Relaxed structures: Ti3VC2P2

A uniaxial stress strained Ti3VC2P2 along [0001]. Positive strain is tensile. The atoms and the rest of the lattice relaxed, so that the only stress is the imposed one.

Ti3VC2P2 (P-3m1), relaxed in r2SCAN+D3(BJ):
{"group": "P-3m1", "cell": {"a": 3.135, "c": 22.481}, "sites": [["C", "1a", 0, 0, 0], ["C", "1b", 0, 0, 0.5], ["C", "2c", 0, 0, 0.2463], ["P", "2d", "1/3", "2/3", 0.3728], ["P", "2d", "1/3", "2/3", 0.8716], ["Ti", "2d", "1/3", "2/3", 0.0515], ["Ti", "2d", "1/3", "2/3", 0.552], ["Ti", "2d", "1/3", "2/3", 0.7032], ["V", "2d", "1/3", "2/3", 0.1985]]}

Ti3VC2P2 (P-3m1), relaxed in HSE06:
{"group": "P-3m1", "cell": {"a": 3.129, "c": 22.45}, "sites": [["C", "1a", 0, 0, 0], ["C", "1b", 0, 0, 0.5], ["C", "2c", 0, 0, 0.2463], ["P", "2d", "1/3", "2/3", 0.3727], ["P", "2d", "1/3", "2/3", 0.8711], ["Ti", "2d", "1/3", "2/3", 0.0514], ["Ti", "2d", "1/3", "2/3", 0.552], ["Ti", "2d", "1/3", "2/3", 0.7033], ["V", "2d", "1/3", "2/3", 0.1987]]}

Ti3VC2P2 (P-3m1), +1.2% uniaxial strain along [0001], relaxed in r2SCAN:
{"group": "P-3m1", "cell": {"a": 3.143, "c": 22.837}, "sites": [["C", "1a", 0, 0, 0], ["C", "1b", 0, 0, 0.5], ["C", "2c", 0, 0, 0.2462], ["P", "2d", "1/3", "2/3", 0.3729], ["P", "2d", "1/3", "2/3", 0.8715], ["Ti", "2d", "1/3", "2/3", 0.0512], ["Ti", "2d", "1/3", "2/3", 0.5518], ["Ti", "2d", "1/3", "2/3", 0.7034], ["V", "2d", "1/3", "2/3", 0.1987]]}

Ti3VC2P2 (P-3m1), +1.2% uniaxial strain along [0001], relaxed in PBEsol:
{"group": "P-3m1", "cell": {"a": 3.096, "c": 22.88}, "sites": [["C", "1a", 0, 0, 0], ["C", "1b", 0, 0, 0.5], ["C", "2c", 0, 0, 0.2456], ["P", "2d", "1/3", "2/3", 0.3727], ["P", "2d", "1/3", "2/3", 0.8718], ["Ti", "2d", "1/3", "2/3", 0.0509], ["Ti", "2d", "1/3", "2/3", 0.5514], ["Ti", "2d", "1/3", "2/3", 0.7042], ["V", "2d", "1/3", "2/3", 0.1987]]}

Ti3VC2P2 (P-3m1), +1.2% uniaxial strain along [0001], relaxed in r2SCAN+D3(BJ):
{"group": "P-3m1", "cell": {"a": 3.123, "c": 22.754}, "sites": [["C", "1a", 0, 0, 0], ["C", "1b", 0, 0, 0.5], ["C", "2c", 0, 0, 0.2462], ["P", "2d", "1/3", "2/3", 0.3728], ["P", "2d", "1/3", "2/3", 0.8716], ["Ti", "2d", "1/3", "2/3", 0.0513], ["Ti", "2d", "1/3", "2/3", 0.5518], ["Ti", "2d", "1/3", "2/3", 0.7034], ["V", "2d", "1/3", "2/3", 0.1986]]}

Ti3VC2P2 (P-3m1), +1.2% uniaxial strain along [0001], relaxed in HSE06:
{"group": "P-3m1", "cell": {"a": 3.117, "c": 22.724}, "sites": [["C", "1a", 0, 0, 0], ["C", "1b", 0, 0, 0.5], ["C", "2c", 0, 0, 0.2462], ["P", "2d", "1/3", "2/3", 0.3728], ["P", "2d", "1/3", "2/3", 0.8711], ["Ti", "2d", "1/3", "2/3", 0.0513], ["Ti", "2d", "1/3", "2/3", 0.5518], ["Ti", "2d", "1/3", "2/3", 0.7036], ["V", "2d", "1/3", "2/3", 0.1989]]}

Ti3VC2P2 (P-3m1), +2.4% uniaxial strain along [0001], relaxed in r2SCAN:
{"group": "P-3m1", "cell": {"a": 3.131, "c": 23.108}, "sites": [["C", "1a", 0, 0, 0], ["C", "1b", 0, 0, 0.5], ["C", "2c", 0, 0, 0.2461], ["P", "2d", "1/3", "2/3", 0.3729], ["P", "2d", "1/3", "2/3", 0.8715], ["Ti", "2d", "1/3", "2/3", 0.051], ["Ti", "2d", "1/3", "2/3", 0.5516], ["Ti", "2d", "1/3", "2/3", 0.7037], ["V", "2d", "1/3", "2/3", 0.1988]]}

Ti3VC2P2 (P-3m1), +2.4% uniaxial strain along [0001], relaxed in PBEsol:
{"group": "P-3m1", "cell": {"a": 3.083, "c": 23.152}, "sites": [["C", "1a", 0, 0, 0], ["C", "1b", 0, 0, 0.5], ["C", "2c", 0, 0, 0.2454], ["P", "2d", "1/3", "2/3", 0.3727], ["P", "2d", "1/3", "2/3", 0.8718], ["Ti", "2d", "1/3", "2/3", 0.0507], ["Ti", "2d", "1/3", "2/3", 0.5511], ["Ti", "2d", "1/3", "2/3", 0.7046], ["V", "2d", "1/3", "2/3", 0.1987]]}

Ti3VC2P2 (P-3m1), +2.4% uniaxial strain along [0001], relaxed in r2SCAN+D3(BJ):
{"group": "P-3m1", "cell": {"a": 3.112, "c": 23.024}, "sites": [["C", "1a", 0, 0, 0], ["C", "1b", 0, 0, 0.5], ["C", "2c", 0, 0, 0.2461], ["P", "2d", "1/3", "2/3", 0.3728], ["P", "2d", "1/3", "2/3", 0.8716], ["Ti", "2d", "1/3", "2/3", 0.0511], ["Ti", "2d", "1/3", "2/3", 0.5516], ["Ti", "2d", "1/3", "2/3", 0.7037], ["V", "2d", "1/3", "2/3", 0.1987]]}

Ti3VC2P2 (P-3m1), +2.4% uniaxial strain along [0001], relaxed in HSE06:
{"group": "P-3m1", "cell": {"a": 3.105, "c": 22.993}, "sites": [["C", "1a", 0, 0, 0], ["C", "1b", 0, 0, 0.5], ["C", "2c", 0, 0, 0.246], ["P", "2d", "1/3", "2/3", 0.3728], ["P", "2d", "1/3", "2/3", 0.8711], ["Ti", "2d", "1/3", "2/3", 0.051], ["Ti", "2d", "1/3", "2/3", 0.5516], ["Ti", "2d", "1/3", "2/3", 0.704], ["V", "2d", "1/3", "2/3", 0.1989]]}

Ti3VC2P2 (P-3m1), +3.6% uniaxial strain along [0001], relaxed in r2SCAN:
{"group": "P-3m1", "cell": {"a": 3.12, "c": 23.379}, "sites": [["C", "1a", 0, 0, 0], ["C", "1b", 0, 0, 0.5], ["C", "2c", 0, 0, 0.2459], ["P", "2d", "1/3", "2/3", 0.3729], ["P", "2d", "1/3", "2/3", 0.8715], ["Ti", "2d", "1/3", "2/3", 0.0508], ["Ti", "2d", "1/3", "2/3", 0.5513], ["Ti", "2d", "1/3", "2/3", 0.7041], ["V", "2d", "1/3", "2/3", 0.1988]]}

Ti3VC2P2 (P-3m1), +3.6% uniaxial strain along [0001], relaxed in PBEsol:
{"group": "P-3m1", "cell": {"a": 3.071, "c": 23.423}, "sites": [["C", "1a", 0, 0, 0], ["C", "1b", 0, 0, 0.5], ["C", "2c", 0, 0, 0.2452], ["P", "2d", "1/3", "2/3", 0.3726], ["P", "2d", "1/3", "2/3", 0.8719], ["Ti", "2d", "1/3", "2/3", 0.0504], ["Ti", "2d", "1/3", "2/3", 0.5508], ["Ti", "2d", "1/3", "2/3", 0.705], ["V", "2d", "1/3", "2/3", 0.1986]]}

Ti3VC2P2 (P-3m1), +3.6% uniaxial strain along [0001], relaxed in r2SCAN+D3(BJ):
{"group": "P-3m1", "cell": {"a": 3.1, "c": 23.294}, "sites": [["C", "1a", 0, 0, 0], ["C", "1b", 0, 0, 0.5], ["C", "2c", 0, 0, 0.2459], ["P", "2d", "1/3", "2/3", 0.3728], ["P", "2d", "1/3", "2/3", 0.8716], ["Ti", "2d", "1/3", "2/3", 0.0509], ["Ti", "2d", "1/3", "2/3", 0.5513], ["Ti", "2d", "1/3", "2/3", 0.704], ["V", "2d", "1/3", "2/3", 0.1987]]}

Ti3VC2P2 (P-3m1), +3.6% uniaxial strain along [0001], relaxed in HSE06:
{"group": "P-3m1", "cell": {"a": 3.094, "c": 23.263}, "sites": [["C", "1a", 0, 0, 0], ["C", "1b", 0, 0, 0.5], ["C", "2c", 0, 0, 0.2457], ["P", "2d", "1/3", "2/3", 0.3728], ["P", "2d", "1/3", "2/3", 0.8711], ["Ti", "2d", "1/3", "2/3", 0.0508], ["Ti", "2d", "1/3", "2/3", 0.5513], ["Ti", "2d", "1/3", "2/3", 0.7044], ["V", "2d", "1/3", "2/3", 0.1989]]}

Ti3VC2P2 (P-3m1), +3.6% uniaxial strain along [0001], other dimensions held, relaxed in r2SCAN:
{"group": "P-3m1", "cell": {"a": 3.155, "c": 23.379}, "sites": [["C", "1a", 0, 0, 0], ["C", "1b", 0, 0, 0.5], ["C", "2c", 0, 0, 0.2461], ["P", "2d", "1/3", "2/3", 0.3729], ["P", "2d", "1/3", "2/3", 0.8713], ["Ti", "2d", "1/3", "2/3", 0.0508], ["Ti", "2d", "1/3", "2/3", 0.5514], ["Ti", "2d", "1/3", "2/3", 0.704], ["V", "2d", "1/3", "2/3", 0.199]]}

Ti3VC2P2 (P-3m1), +3.6% uniaxial strain along [0001], other dimensions held, relaxed in PBEsol:
{"group": "P-3m1", "cell": {"a": 3.109, "c": 23.423}, "sites": [["C", "1a", 0, 0, 0], ["C", "1b", 0, 0, 0.5], ["C", "2c", 0, 0, 0.2453], ["P", "2d", "1/3", "2/3", 0.3727], ["P", "2d", "1/3", "2/3", 0.8717], ["Ti", "2d", "1/3", "2/3", 0.0504], ["Ti", "2d", "1/3", "2/3", 0.5508], ["Ti", "2d", "1/3", "2/3", 0.705], ["V", "2d", "1/3", "2/3", 0.1988]]}

Ti3VC2P2 (P-3m1), +3.6% uniaxial strain along [0001], other dimensions held, relaxed in r2SCAN+D3(BJ):
{"group": "P-3m1", "cell": {"a": 3.135, "c": 23.294}, "sites": [["C", "1a", 0, 0, 0], ["C", "1b", 0, 0, 0.5], ["C", "2c", 0, 0, 0.2461], ["P", "2d", "1/3", "2/3", 0.3729], ["P", "2d", "1/3", "2/3", 0.8714], ["Ti", "2d", "1/3", "2/3", 0.0508], ["Ti", "2d", "1/3", "2/3", 0.5514], ["Ti", "2d", "1/3", "2/3", 0.7039], ["V", "2d", "1/3", "2/3", 0.1989]]}

Ti3VC2P2 (P-3m1), +3.6% uniaxial strain along [0001], other dimensions held, relaxed in HSE06:
{"group": "P-3m1", "cell": {"a": 3.129, "c": 23.263}, "sites": [["C", "1a", 0, 0, 0], ["C", "1b", 0, 0, 0.5], ["C", "2c", 0, 0, 0.2459], ["P", "2d", "1/3", "2/3", 0.3729], ["P", "2d", "1/3", "2/3", 0.8709], ["Ti", "2d", "1/3", "2/3", 0.0508], ["Ti", "2d", "1/3", "2/3", 0.5514], ["Ti", "2d", "1/3", "2/3", 0.7043], ["V", "2d", "1/3", "2/3", 0.1991]]}
